Relaxed structures: TiO

Films of TiO with (10-10) faces were cut to different thicknesses. Each has the bulk's composition, and bare surfaces. The in-plane lattice was held at the bulk's, and all atoms relaxed.

The (10-10) surface of TiO (P-62m), 7.1 Å film, relaxed in LDA (VASP):
10
Lattice="4.9239 0 0 0 2.8097 0 0 0 18.6856" pbc="T T F"
O 0.971 0 6.729
Ti 2.351 1.405 6.712
O 3.476 0 7.567
Ti 0.028 1.405 7.936
O 0.553 0 9.343
Ti 2.514 0 9.343
Ti 0.028 1.405 10.749
O 3.476 0 11.119
O 0.971 0 11.957
Ti 2.351 1.405 11.974

The (10-10) surface of TiO (P-62m), 11.4 Å film, relaxed in LDA (VASP):
16
Lattice="4.9239 0 0 0 2.8097 0 0 0 22.9498" pbc="T T F"
O 0.972 0 6.737
Ti 2.349 1.405 6.685
O 3.466 0 7.578
Ti 0.02 1.405 7.94
Ti 2.485 0 9.319
O 0.534 0 9.35
Ti 0.012 1.405 10.774
O 3.442 0 11.014
O 0.98 0 11.936
Ti 2.474 1.405 12.176
Ti 0.023 0 13.631
O 2.996 0 13.599
Ti 2.482 1.405 15.01
O 1.004 0 15.371
O 3.434 0 16.213
Ti 4.811 1.405 16.265

The (10-10) surface of TiO (P-62m), 15.6 Å film, relaxed in LDA (VASP):
22
Lattice="4.9239 0 0 0 2.8097 0 0 0 27.214" pbc="T T F"
O 0.969 0 6.737
Ti 2.346 1.405 6.687
O 3.461 0 7.583
Ti 0.014 1.405 7.94
O 0.531 0 9.349
Ti 2.481 0 9.322
Ti 0.009 1.405 10.77
O 3.441 0 11.02
O 0.982 0 11.926
Ti 2.473 1.405 12.183
Ti 0.009 0 13.607
O 2.989 0 13.607
Ti 2.473 1.405 15.031
O 0.982 0 15.288
O 3.441 0 16.194
Ti 0.009 1.405 16.444
O 0.531 0 17.865
Ti 2.481 0 17.892
Ti 0.014 1.405 19.274
O 3.461 0 19.631
O 0.969 0 20.477
Ti 2.346 1.405 20.527
